Relaxed structures: NiPtCuAl3

In NiPtCuAl3, every Ni atom was replaced by Rh or Ir. Each began in the structure of NiPtCuAl3, and the atoms and the lattice relaxed within its symmetry.

NiPtCuAl3 (Pmm2), unstable to distortion according to a learned potential, relaxed in r2SCAN (VASP):
{"group": "Pmm2", "cell": {"a": 4.206, "b": 4.212, "c": 5.4}, "sites": [["Al", "1b", 0, 0.5, 0.2606], ["Al", "1c", 0.5, 0, 0.2569], ["Al", "1c", 0.5, 0, 0.7479], ["Cu", "1a", 0, 0, 0.5057], ["Ni", "1b", 0, 0.5, 0.7232], ["Pt", "1a", 0, 0, 0.0057]]}

NiPtCuAl3 (Pmm2), unstable to distortion according to a learned potential, relaxed in BEEF-vdW (VASP):
{"group": "Pmm2", "cell": {"a": 4.24, "b": 4.261, "c": 5.491}, "sites": [["Al", "1b", 0, 0.5, 0.2599], ["Al", "1c", 0.5, 0, 0.2578], ["Al", "1c", 0.5, 0, 0.7477], ["Cu", "1a", 0, 0, 0.5052], ["Ni", "1b", 0, 0.5, 0.723], ["Pt", "1a", 0, 0, 0.0064]]}

RhPtCuAl3 (Pmm2), unstable to distortion according to a learned potential, relaxed in PBEsol (VASP):
{"group": "Pmm2", "cell": {"a": 4.096, "b": 4.24, "c": 5.635}, "sites": [["Al", "1b", 0, 0.5, 0.2616], ["Al", "1c", 0.5, 0, 0.2609], ["Al", "1c", 0.5, 0, 0.748], ["Cu", "1a", 0, 0, 0.4943], ["Pt", "1a", 0, 0, 0.0187], ["Rh", "1b", 0, 0.5, 0.7164]]}

RhPtCuAl3 (Pmm2), unstable to distortion according to a learned potential, relaxed in BEEF-vdW (VASP):
{"group": "Pmm2", "cell": {"a": 4.109, "b": 4.27, "c": 5.816}, "sites": [["Al", "1b", 0, 0.5, 0.2639], ["Al", "1c", 0.5, 0, 0.2612], ["Al", "1c", 0.5, 0, 0.7471], ["Cu", "1a", 0, 0, 0.4921], ["Pt", "1a", 0, 0, 0.021], ["Rh", "1b", 0, 0.5, 0.7145]]}

IrPtCuAl3 (Pmm2), unstable to distortion according to a learned potential, relaxed in PBEsol (VASP):
{"group": "Pmm2", "cell": {"a": 4.03, "b": 4.123, "c": 5.866}, "sites": [["Al", "1b", 0, 0.5, 0.2702], ["Al", "1c", 0.5, 0, 0.2571], ["Al", "1c", 0.5, 0, 0.7444], ["Cu", "1a", 0, 0, 0.4883], ["Ir", "1b", 0, 0.5, 0.7178], ["Pt", "1a", 0, 0, 0.0221]]}

IrPtCuAl3 (Pmm2), unstable to distortion according to a learned potential, relaxed in BEEF-vdW (VASP):
{"group": "Pmm2", "cell": {"a": 4.023, "b": 4.126, "c": 6.103}, "sites": [["Al", "1b", 0, 0.5, 0.2737], ["Al", "1c", 0.5, 0, 0.2562], ["Al", "1c", 0.5, 0, 0.7436], ["Cu", "1a", 0, 0, 0.4865], ["Ir", "1b", 0, 0.5, 0.716], ["Pt", "1a", 0, 0, 0.0239]]}

RhPtCuAl3 (Pmm2), held on the lattice of NiPtCuAl3, relaxed in r2SCAN (VASP):
{"group": "Pmm2", "cell": {"a": 4.206, "b": 4.212, "c": 5.4}, "sites": [["Al", "1b", 0, 0.5, 0.2596], ["Al", "1c", 0.5, 0, 0.2596], ["Al", "1c", 0.5, 0, 0.749], ["Cu", "1a", 0, 0, 0.496], ["Pt", "1a", 0, 0, 0.0172], ["Rh", "1b", 0, 0.5, 0.7186]]}

RhPtCuAl3 (Pmm2), held on the lattice of NiPtCuAl3, relaxed in PBEsol (VASP):
{"group": "Pmm2", "cell": {"a": 4.194, "b": 4.204, "c": 5.391}, "sites": [["Al", "1b", 0, 0.5, 0.252], ["Al", "1b", 0, 0.5, 0.7413], ["Al", "1c", 0.5, 0, 0.7401], ["Cu", "1a", 0, 0, 0.5039], ["Pt", "1a", 0, 0, 0.984], ["Rh", "1c", 0.5, 0, 0.2786]]}

RhPtCuAl3 (Pmm2), held on the lattice of NiPtCuAl3, relaxed in BEEF-vdW (VASP):
{"group": "Pmm2", "cell": {"a": 4.24, "b": 4.262, "c": 5.49}, "sites": [["Al", "1b", 0, 0.5, 0.2591], ["Al", "1c", 0.5, 0, 0.26], ["Al", "1c", 0.5, 0, 0.7485], ["Cu", "1a", 0, 0, 0.4955], ["Pt", "1a", 0, 0, 0.0178], ["Rh", "1b", 0, 0.5, 0.719]]}
